Computed properties of YSc4N5 (Immm)

The starting structure is that of ScN (Fm-3m), with 1/5 of the Sc replaced by Y in one ordered arrangement.

Method
The geometry is from PBE (Quantum ESPRESSO, 40 Ry cutoff) under symmetry constraints. Values from the machine-learned potential PET-OMat-S follow a separate relaxation.

Computing times, on virtual CPUs of a shared server
Method | k-points | One run
PBE (Quantum ESPRESSO) | 8×8×8 | 3.9 min on 8 CPUs
PET-OMat-S | n/a | under 1 s on 1 CPU
One run is the wall time to compute the 10-atom cell from scratch, at fixed geometry with those k-points, plus any analysis of its bands, orbitals and charges, which differs between methods.

Structure
Orthorhombic, Immm (No. 71), with a = 3.243 Å, b = 4.611 Å, c = 16.256 Å
N 4j (1/2, 0, 0.1069), 2d (0, 1/2, 0), 4j (0, 1/2, 0.1995)
Sc 4i (0, 0, 0.3966), 4i (0, 0, 0.2017)
Y 2a (0, 0, 0)

Y has 6 N at 2.31 to 2.38 Å; Sc has 6 N at 2.24 to 2.34 Å.

Properties
Property | Method and value
Band gap (eV) | PBE gives 0.02
Formation energy (eV/atom) | PBE gives −1.846, PET-OMat-S gives −1.895
Volume per atom (Å³) | PBE gives 12.15, PET-OMat-S gives 12.19
Bulk modulus (GPa) | PET-OMat-S gives 183

Stability
At 0 K, PET-OMat-S finds no imaginary vibration in a supercell of 80 atoms.